Relaxed structures: VRu2Zn

One point defect at a time was put into VRu2Zn: V vacancy; Zn-on-V antisite; Zn vacancy. The perfect cell has 32 atoms. Its lattice was held, and the atoms relaxed.

VRu2Zn (Fm-3m), relaxed in r2SCAN+SOC:
{"group": "Fm-3m", "cell": {"a": 5.962}, "sites": [["Ru", "8c", 0.25, 0.25, 0.25], ["V", "4a", 0, 0, 0], ["Zn", "4b", 0, 0, 0.5]]}

A neutral V vacancy in VRu2Zn (Fm-3m), 32-atom cell, relaxed in r2SCAN:
{"group": "Fm-3m", "cell": {"a": 11.924}, "sites": [["Ru", "32f", 0.1234, 0.1234, 0.1234], ["Ru", "32f", 0.1247, 0.1247, 0.3753], ["V", "4b", 0, 0, 0.5], ["V", "24d", 0, 0.25, 0.25], ["Zn", "8c", 0.25, 0.25, 0.25], ["Zn", "24e", 0, 0, 0.2498]]}

A neutral V vacancy in VRu2Zn (Fm-3m), 32-atom cell, relaxed in PBEsol:
{"group": "Fm-3m", "cell": {"a": 11.87}, "sites": [["Ru", "32f", 0.1232, 0.1232, 0.1232], ["Ru", "32f", 0.1247, 0.1247, 0.3753], ["V", "4b", 0, 0, 0.5], ["V", "24d", 0, 0.25, 0.25], ["Zn", "8c", 0.25, 0.25, 0.25], ["Zn", "24e", 0, 0, 0.25]]}

A neutral V vacancy in VRu2Zn (Fm-3m), 32-atom cell, relaxed in r2SCAN+SOC:
{"group": "Fm-3m", "cell": {"a": 11.924}, "sites": [["Ru", "32f", 0.1234, 0.1234, 0.1234], ["Ru", "32f", 0.1247, 0.1247, 0.3753], ["V", "4b", 0, 0, 0.5], ["V", "24d", 0, 0.25, 0.25], ["Zn", "8c", 0.25, 0.25, 0.25], ["Zn", "24e", 0, 0, 0.2499]]}

A neutral Zn-on-V antisite in VRu2Zn (Fm-3m), 32-atom cell, relaxed in r2SCAN:
{"group": "Fm-3m", "cell": {"a": 11.924}, "sites": [["Ru", "32f", 0.1248, 0.1248, 0.3752], ["Ru", "32f", 0.1253, 0.1253, 0.1253], ["V", "4b", 0, 0, 0.5], ["V", "24d", 0, 0.25, 0.25], ["Zn", "4a", 0, 0, 0], ["Zn", "8c", 0.25, 0.25, 0.25], ["Zn", "24e", 0, 0, 0.2504]]}

A neutral Zn-on-V antisite in VRu2Zn (Fm-3m), 32-atom cell, relaxed in PBEsol:
{"group": "Fm-3m", "cell": {"a": 11.87}, "sites": [["Ru", "32f", 0.1248, 0.1248, 0.3752], ["Ru", "32f", 0.1253, 0.1253, 0.1253], ["V", "4b", 0, 0, 0.5], ["V", "24d", 0, 0.25, 0.25], ["Zn", "4a", 0, 0, 0], ["Zn", "8c", 0.25, 0.25, 0.25], ["Zn", "24e", 0, 0, 0.2504]]}

A neutral Zn-on-V antisite in VRu2Zn (Fm-3m), 32-atom cell, relaxed in r2SCAN+SOC:
{"group": "Fm-3m", "cell": {"a": 11.924}, "sites": [["Ru", "32f", 0.1248, 0.1248, 0.3752], ["Ru", "32f", 0.1253, 0.1253, 0.1253], ["V", "4b", 0, 0, 0.5], ["V", "24d", 0, 0.25, 0.25], ["Zn", "4a", 0, 0, 0], ["Zn", "8c", 0.25, 0.25, 0.25], ["Zn", "24e", 0, 0, 0.2504]]}

A neutral Zn vacancy in VRu2Zn (Fm-3m), 32-atom cell, relaxed in r2SCAN:
{"group": "Fm-3m", "cell": {"a": 11.924}, "sites": [["Ru", "32f", 0.121, 0.121, 0.379], ["Ru", "32f", 0.1256, 0.1256, 0.1256], ["V", "8c", 0.25, 0.25, 0.25], ["V", "24e", 0, 0, 0.25], ["Zn", "4a", 0, 0, 0], ["Zn", "24d", 0, 0.25, 0.25]]}

A neutral Zn vacancy in VRu2Zn (Fm-3m), 32-atom cell, relaxed in PBEsol:
{"group": "Fm-3m", "cell": {"a": 11.87}, "sites": [["Ru", "32f", 0.1206, 0.1206, 0.3794], ["Ru", "32f", 0.1256, 0.1256, 0.1256], ["V", "8c", 0.25, 0.25, 0.25], ["V", "24e", 0, 0, 0.25], ["Zn", "4a", 0, 0, 0], ["Zn", "24d", 0, 0.25, 0.25]]}

A neutral Zn vacancy in VRu2Zn (Fm-3m), 32-atom cell, relaxed in r2SCAN+SOC:
{"group": "Fm-3m", "cell": {"a": 11.924}, "sites": [["Ru", "32f", 0.121, 0.121, 0.379], ["Ru", "32f", 0.1257, 0.1257, 0.1257], ["V", "8c", 0.25, 0.25, 0.25], ["V", "24e", 0, 0, 0.2499], ["Zn", "4a", 0, 0, 0], ["Zn", "24d", 0, 0.25, 0.25]]}
